Crystal record: Rb2KMnF5 (P4/mbm)

The starting structure is that of RbK2PdF5 (P4/mbm), with Pd replaced by Mn, Rb replaced by K, and K replaced by Rb.

VASP relaxed the atoms and the lattice in PBE+U, with PBE PAW potentials (F, K_sv, Mn_pv, Rb_sv), a 520 eV cutoff, Gaussian smearing of 0.05 eV, U = 3.9 eV on Mn d and 3×3×4 k-points along the computed cell's own vectors. r2SCAN was run once at that geometry, with no U, from the same starting spins. The spins are collinear and spin–orbit coupling is left out, so no moment has an orbital part. An atom's moment is the part within a sphere round it, so the atoms' moments needn't add up to the cell's. In a test, such moments on V to Ni lay typically 0.2 to 0.4 μB from measured ordered moments. In a test, a search of spin orders like the one below ended with antiparallel spins for three in four known antiferromagnets, and with parallel ones for seven in eight ferromagnets.

Computing times, on virtual CPUs of a shared server
Method | k-points | Work | Runs | Total CPU time
PBE+U (VASP) | 3×3×4 | 1 cell of 18 atoms, relaxed | 3 | 63 min
r2SCAN (VASP) | 3×3×4 | 1 cell of 18 atoms, fixed geometry | 1 | 69 min
A total includes any relaxation, mostly from another method's geometry, and further runs for band edges, spin states, other properties or references, whose cells and meshes can differ.

A machine-learned potential finds that the relaxed structure, once disturbed, distorts and gains about 74 meV per atom or more. The PBE+U formation energy is against the pure elements, each relaxed by the same method but with no U on Mn. It includes the fitted corrections of Wang et al. (2021) that the Materials Project uses: −0.462 eV for each F and −1.668 eV for each Mn. In a test on known compounds, such values lay typically 0.05 eV per atom from measured enthalpies, and over 0.18 in one case of ten. It doesn't show whether the crystal is stable against other compounds.

Net spin moment of the 18-atom cell: PBE+U gives 10.00 μB, r2SCAN gives 10.00 μB
Formation energy: PBE+U gives −2.829 eV/atom
Volume: PBE+U gives 20.68 Å³ per atom

In PBE+U the state given has parallel spins, and a gap at the computed k-points. Its spins started with sizes of 5 μB on Mn. The crystal was first relaxed from a start with parallel spins, and one other pattern of signs was then tried at that geometry. The first state is the one given. The other had antiparallel spins that cancel, and lay within 1 meV per atom of Mn of it, above or below. So small a difference leaves the true order open. The relaxation kept the symmetry of the atoms and their starting spins. Any distortions of under 0.02 Å were then averaged out.

The crystal is tetragonal (P4/mbm). Its 18-atom cell in extended XYZ format, in Å:
18
Lattice="7.4029 0 0 0 7.4029 0 0 0 6.7922" pbc="T T T"
F 1.042 4.744 5.412
F 6.361 2.659 5.412
F 2.659 1.042 5.412
F 4.744 6.361 5.412
F 1.042 4.744 1.381
F 4.744 6.361 1.381
F 2.659 1.042 1.381
F 6.361 2.659 1.381
F 0 0 3.396
F 3.701 3.701 3.396
K 0 0 0
K 3.701 3.701 0
Mn 3.701 0 0
Mn 0 3.701 0
Rb 1.289 2.412 3.396
Rb 4.991 1.289 3.396
Rb 2.412 6.114 3.396
Rb 6.114 4.991 3.396

Spin moments in μB, in the same order of atoms:
PBE+U: 0.03 0.03 0.03 0.03 0.03 0.03 0.03 0.03 0.00 0.00 0.00 0.00 4.61 4.61 0.00 0.00 0.00 0.00
r2SCAN: 0.04 0.04 0.04 0.04 0.04 0.04 0.04 0.04 0.00 0.00 0.00 0.00 4.52 4.52 0.00 0.00 0.00 0.00